BaLi9Co2 (P6/mmm)

BaLi9Co2 was built from CaMg9Co2 (P6/mmm; itself made from CaCo2Al9 by substitution) by replacing Mg by Li, then replacing Ca by Ba.

The geometry is from PBEsol (VASP, 520 eV cutoff) under symmetry constraints. Single-point runs followed with LAK (VASP). Values from the machine-learned potential MACE-MPA-0 follow a separate relaxation.

Computing times, on virtual CPUs of a shared server
Method | k-points | One run
PBEsol (VASP) | 4×4×11 | 3.2 min on 4 CPUs
LAK (VASP) | 4×4×11 | 31 min on 6 CPUs
MACE-MPA-0 | n/a | under 1 s on 1 CPU
One run is the wall time to compute the 12-atom cell from scratch, at fixed geometry with those k-points, plus any analysis of its bands, orbitals and charges, which differs between methods.

A machine-learned potential finds that this structure, once disturbed, distorts and gains at least 50 meV per atom. The density of states is a broadened average over interpolated bands, and can be 20% or more from the value at the Fermi level itself. The spins were started parallel, and another order may lie lower.

The crystal is hexagonal (P6/mmm). Its primitive cell in fractional coordinates:
a, b, c = 9.297, 9.297, 2.949 Å; α, β, γ = 90°, 90°, 120°
Li 0.5 0 0
Li 0.5 0.5 0
Li 0 0.5 0
Li 0.2035 0.4071 0.5
Li 0.7965 0.2035 0.5
Li 0.4071 0.2035 0.5
Li 0.5929 0.7965 0.5
Li 0.2035 0.7965 0.5
Li 0.7965 0.5929 0.5
Ba 0 0 0
Co 0.3333 0.6667 0
Co 0.6667 0.3333 0

At 0 K, MACE-MPA-0 finds it unstable, with imaginary vibration in a supercell of 48 atoms (down to 135i cm⁻¹). In PBEsol it is unstable against its elements.

Property | PBEsol | MACE-MPA-0 | LAK
Formation energy (eV/atom) | 0.285 | 0.253 | n/a
Spin moment per atom (μB) | 0.21 | n/a | 0.37
Volume per atom (Å³) | 18.39 | 19.36 | n/a
Bulk modulus (GPa) | n/a | 18 | n/a
Density of states within 0.4 eV of E_F (states/eV per atom) | 0.77 | n/a | 0.38

It has no band gap in PBEsol, and the states at the Fermi level are mainly Co d.